Crystal record: ErFeC4 (I4/mmm)

The starting structure is that of HoNiB4 (I4/mmm), with Ho replaced by Er, Ni replaced by Fe, and B replaced by C.

VASP relaxed the atoms and the lattice in PBE, with PBE PAW potentials (C, Fe_pv, Er_3), a 520 eV cutoff, Gaussian smearing of 0.1 eV and 5×5×5 k-points along the computed cell's own vectors. The spins are collinear and spin–orbit coupling is left out, so no moment has an orbital part. An atom's moment is the part within a sphere round it, so the atoms' moments needn't add up to the cell's.

Computing times, on virtual CPUs of a shared Intel Xeon server
Method | k-points | Work | Runs | Total CPU time
PBE (VASP) | 5×5×5 | 1 cell of 24 atoms, relaxed | 4 | 1.8 h
A total includes any relaxation, mostly from another method's geometry, and further runs for band edges, spin states, other properties or references, whose cells and meshes can differ.

A machine-learned potential finds that the relaxed structure, once disturbed, distorts and gains about 356 meV per atom or more. The 4f electrons of Er are frozen in the core, as in Er³⁺, so no computed moment includes theirs. By Hund's rules the free ion has 9 μB, from spin and orbit together, and a crystal's field can lower that. The PBE formation energy is against the pure elements, each relaxed by the same method, and has no fitted corrections. In a test on known compounds, such values lay typically 0.05 eV per atom from measured enthalpies, and over 0.18 in one case of ten.

The crystal is tetragonal, I4/mmm (No. 139), with a = 7.200 Å, c = 8.421 Å. These and the sites are of the conventional cell, and the computed one has 24 atoms.

Element | Site | Position | Spin moment in PBE, without the 4f electrons of Er (μB)
C | 16l | 0.0965, 0.2464, 0 | 0.00
C | 16m | 0.2127, 0.2127, 0.3202 | 0.00
Fe | 8j | 0.2494, 1/2, 0 | 0.00
Er | 4e | 0, 0, 0.2245 | 0.00
Er | 4d | 0, 1/2, 1/4 | 0.00

Net spin moment of the 24-atom cell, without the 4f electrons of Er: PBE gives 0.00 μB
Formation energy: PBE gives 0.628 eV/atom
Volume: PBE gives 9.10 Å³ per atom

In PBE the state given has no atom with a moment of 0.1 μB or more, and no gap or one of under 0.1 eV. Its spins started with sizes of 3 μB on Fe. The crystal was first relaxed from a start with parallel spins, and two other patterns of signs were then tried at that geometry. Both ended with much the same moments as the first. An order that wasn't tried may lie lower. The relaxation kept the symmetry of the atoms and their starting spins. Any distortions of under 0.02 Å were then averaged out.

As the formation energy is positive, the crystal is unstable against its elements in this method.